Relaxed structures: Al2TiO5

In Al2TiO5, one Ti atom in 6 was replaced by Ru or Pd. All runs used one cell of 48 atoms, in which the atoms and the lattice relaxed.

Ru substituting for Ti in Al2TiO5 (Cmcm), 1 in 6, spin-polarized, relaxed in HSE06:
{"group": "Amm2", "cell": {"a": 9.634, "b": 10.81, "c": 9.352}, "sites": [["Al", "4c", 0.1945, 0, 0.4726], ["Al", "4c", 0.3071, 0, 0.1964], ["Al", "8f", 0.1934, 0.1693, 0.9742], ["Al", "8f", 0.306, 0.1671, 0.6926], ["O", "2a", 0, 0, 0.5706], ["O", "2b", 0.5, 0, 0.0966], ["O", "4c", 0.1375, 0, 0.2879], ["O", "4c", 0.1738, 0, 0.0165], ["O", "4c", 0.32, 0, 0.6474], ["O", "4c", 0.3687, 0, 0.3802], ["O", "4d", 0, 0.1736, 0.0689], ["O", "4e", 0.5, 0.1685, 0.597], ["O", "8f", 0.1334, 0.1679, 0.7891], ["O", "8f", 0.1852, 0.165, 0.5228], ["O", "8f", 0.3158, 0.165, 0.1435], ["O", "8f", 0.3669, 0.167, 0.8781], ["Ru", "2a", 0, 0, 0.1399], ["Ti", "2b", 0.5, 0, 0.5213], ["Ti", "4d", 0, 0.1647, 0.6516], ["Ti", "4e", 0.5, 0.1662, 0.0166]]}

Ru substituting for Ti in Al2TiO5 (Cmcm), 1 in 6, spin-polarized, relaxed in PBEsol:
{"group": "Amm2", "cell": {"a": 9.623, "b": 10.857, "c": 9.379}, "sites": [["Al", "4c", 0.1936, 0, 0.4729], ["Al", "4c", 0.3079, 0, 0.1959], ["Al", "8f", 0.1929, 0.1693, 0.9744], ["Al", "8f", 0.3065, 0.167, 0.6925], ["O", "2a", 0, 0, 0.5683], ["O", "2b", 0.5, 0, 0.0987], ["O", "4c", 0.1371, 0, 0.2877], ["O", "4c", 0.175, 0, 0.0157], ["O", "4c", 0.3192, 0, 0.6479], ["O", "4c", 0.3689, 0, 0.3803], ["O", "4d", 0, 0.1731, 0.0672], ["O", "4e", 0.5, 0.1684, 0.5989], ["O", "8f", 0.1329, 0.1679, 0.7891], ["O", "8f", 0.1856, 0.165, 0.5222], ["O", "8f", 0.3152, 0.1651, 0.1442], ["O", "8f", 0.3674, 0.1669, 0.8783], ["Ru", "2a", 0, 0, 0.1385], ["Ti", "2b", 0.5, 0, 0.5226], ["Ti", "4d", 0, 0.1648, 0.65], ["Ti", "4e", 0.5, 0.1663, 0.0182]]}

Ru substituting for Ti in Al2TiO5 (Cmcm), 1 in 6, spin-polarized, relaxed in r2SCAN:
{"group": "Amm2", "cell": {"a": 9.652, "b": 10.824, "c": 9.368}, "sites": [["Al", "4c", 0.1942, 0, 0.4728], ["Al", "4c", 0.3074, 0, 0.1963], ["Al", "8f", 0.1933, 0.1693, 0.9741], ["Al", "8f", 0.3062, 0.1671, 0.6927], ["O", "2a", 0, 0, 0.5686], ["O", "2b", 0.5, 0, 0.0986], ["O", "4c", 0.1377, 0, 0.2882], ["O", "4c", 0.1753, 0, 0.0154], ["O", "4c", 0.3192, 0, 0.6483], ["O", "4c", 0.3684, 0, 0.3802], ["O", "4d", 0, 0.1737, 0.0668], ["O", "4e", 0.5, 0.1685, 0.5988], ["O", "8f", 0.1335, 0.1681, 0.7892], ["O", "8f", 0.1861, 0.165, 0.5221], ["O", "8f", 0.315, 0.165, 0.1443], ["O", "8f", 0.3668, 0.167, 0.8781], ["Ru", "2a", 0, 0, 0.1393], ["Ti", "2b", 0.5, 0, 0.522], ["Ti", "4d", 0, 0.1648, 0.6509], ["Ti", "4e", 0.5, 0.1662, 0.0174]]}

Ru substituting for Ti in Al2TiO5 (Cmcm), 1 in 6, spin-polarized, relaxed in r2SCAN+D3(BJ):
{"group": "Amm2", "cell": {"a": 9.622, "b": 10.806, "c": 9.339}, "sites": [["Al", "4c", 0.194, 0, 0.4728], ["Al", "4c", 0.3076, 0, 0.1963], ["Al", "8f", 0.1932, 0.1693, 0.974], ["Al", "8f", 0.3063, 0.1671, 0.6927], ["O", "2a", 0, 0, 0.5678], ["O", "2b", 0.5, 0, 0.0993], ["O", "4c", 0.1375, 0, 0.2881], ["O", "4c", 0.1757, 0, 0.0149], ["O", "4c", 0.3189, 0, 0.6487], ["O", "4c", 0.3685, 0, 0.3803], ["O", "4d", 0, 0.1737, 0.0662], ["O", "4e", 0.5, 0.1684, 0.5994], ["O", "8f", 0.1334, 0.1681, 0.7891], ["O", "8f", 0.1863, 0.165, 0.5217], ["O", "8f", 0.3148, 0.1651, 0.1447], ["O", "8f", 0.367, 0.167, 0.8782], ["Ru", "2a", 0, 0, 0.1389], ["Ti", "2b", 0.5, 0, 0.5225], ["Ti", "4d", 0, 0.1648, 0.6503], ["Ti", "4e", 0.5, 0.1663, 0.018]]}

Pd substituting for Ti in Al2TiO5 (Cmcm), 1 in 6, relaxed in HSE06:
{"group": "Amm2", "cell": {"a": 9.637, "b": 10.826, "c": 9.344}, "sites": [["Al", "4c", 0.193, 0, 0.471], ["Al", "4c", 0.309, 0, 0.1949], ["Al", "8f", 0.1936, 0.1695, 0.9753], ["Al", "8f", 0.3059, 0.1666, 0.6924], ["O", "2a", 0, 0, 0.5691], ["O", "2b", 0.5, 0, 0.0963], ["O", "4c", 0.1422, 0, 0.2838], ["O", "4c", 0.1725, 0, 0.0149], ["O", "4c", 0.3196, 0, 0.647], ["O", "4c", 0.3686, 0, 0.3799], ["O", "4d", 0, 0.1746, 0.0761], ["O", "4e", 0.5, 0.168, 0.5965], ["O", "8f", 0.1336, 0.1673, 0.7904], ["O", "8f", 0.1845, 0.1649, 0.5228], ["O", "8f", 0.3167, 0.1656, 0.1426], ["O", "8f", 0.3669, 0.1668, 0.8778], ["Pd", "2a", 0, 0, 0.1391], ["Ti", "2b", 0.5, 0, 0.521], ["Ti", "4d", 0, 0.1635, 0.6542], ["Ti", "4e", 0.5, 0.167, 0.0164]]}

Pd substituting for Ti in Al2TiO5 (Cmcm), 1 in 6, relaxed in PBEsol:
{"group": "Amm2", "cell": {"a": 9.626, "b": 10.879, "c": 9.375}, "sites": [["Al", "4c", 0.1923, 0, 0.4713], ["Al", "4c", 0.31, 0, 0.1941], ["Al", "8f", 0.193, 0.1696, 0.9755], ["Al", "8f", 0.3065, 0.1666, 0.6922], ["O", "2a", 0, 0, 0.5672], ["O", "2b", 0.5, 0, 0.0981], ["O", "4c", 0.143, 0, 0.284], ["O", "4c", 0.1747, 0, 0.0144], ["O", "4c", 0.3187, 0, 0.6473], ["O", "4c", 0.3691, 0, 0.3798], ["O", "4d", 0, 0.1747, 0.0733], ["O", "4e", 0.5, 0.1677, 0.5984], ["O", "8f", 0.1331, 0.1675, 0.7904], ["O", "8f", 0.1847, 0.165, 0.5224], ["O", "8f", 0.3166, 0.1659, 0.1432], ["O", "8f", 0.3674, 0.1667, 0.8779], ["Pd", "2a", 0, 0, 0.1388], ["Ti", "2b", 0.5, 0, 0.5223], ["Ti", "4d", 0, 0.1632, 0.6528], ["Ti", "4e", 0.5, 0.1672, 0.0181]]}

Pd substituting for Ti in Al2TiO5 (Cmcm), 1 in 6, relaxed in r2SCAN:
{"group": "Amm2", "cell": {"a": 9.654, "b": 10.845, "c": 9.361}, "sites": [["Al", "4c", 0.1928, 0, 0.4713], ["Al", "4c", 0.3094, 0, 0.1947], ["Al", "8f", 0.1934, 0.1697, 0.9752], ["Al", "8f", 0.3062, 0.1667, 0.6925], ["O", "2a", 0, 0, 0.5673], ["O", "2b", 0.5, 0, 0.0982], ["O", "4c", 0.1429, 0, 0.2844], ["O", "4c", 0.1749, 0, 0.0139], ["O", "4c", 0.3189, 0, 0.6479], ["O", "4c", 0.3685, 0, 0.3799], ["O", "4d", 0, 0.1752, 0.0727], ["O", "4e", 0.5, 0.1679, 0.5984], ["O", "8f", 0.1337, 0.1676, 0.7904], ["O", "8f", 0.1854, 0.1648, 0.5223], ["O", "8f", 0.316, 0.1657, 0.1433], ["O", "8f", 0.3668, 0.1669, 0.8778], ["Pd", "2a", 0, 0, 0.1388], ["Ti", "2b", 0.5, 0, 0.5219], ["Ti", "4d", 0, 0.1634, 0.6535], ["Ti", "4e", 0.5, 0.167, 0.0173]]}

Pd substituting for Ti in Al2TiO5 (Cmcm), 1 in 6, relaxed in r2SCAN+D3(BJ):
{"group": "Amm2", "cell": {"a": 9.623, "b": 10.826, "c": 9.332}, "sites": [["Al", "4c", 0.1927, 0, 0.4712], ["Al", "4c", 0.3096, 0, 0.1946], ["Al", "8f", 0.1933, 0.1696, 0.9752], ["Al", "8f", 0.3063, 0.1667, 0.6925], ["O", "2a", 0, 0, 0.5665], ["O", "2b", 0.5, 0, 0.0987], ["O", "4c", 0.1427, 0, 0.2842], ["O", "4c", 0.1753, 0, 0.0134], ["O", "4c", 0.3186, 0, 0.6483], ["O", "4c", 0.3686, 0, 0.3799], ["O", "4d", 0, 0.1752, 0.0722], ["O", "4e", 0.5, 0.1679, 0.5991], ["O", "8f", 0.1336, 0.1677, 0.7903], ["O", "8f", 0.1855, 0.1649, 0.5219], ["O", "8f", 0.3159, 0.1657, 0.1438], ["O", "8f", 0.367, 0.1669, 0.8779], ["Pd", "2a", 0, 0, 0.1383], ["Ti", "2b", 0.5, 0, 0.5224], ["Ti", "4d", 0, 0.1633, 0.6529], ["Ti", "4e", 0.5, 0.167, 0.0179]]}
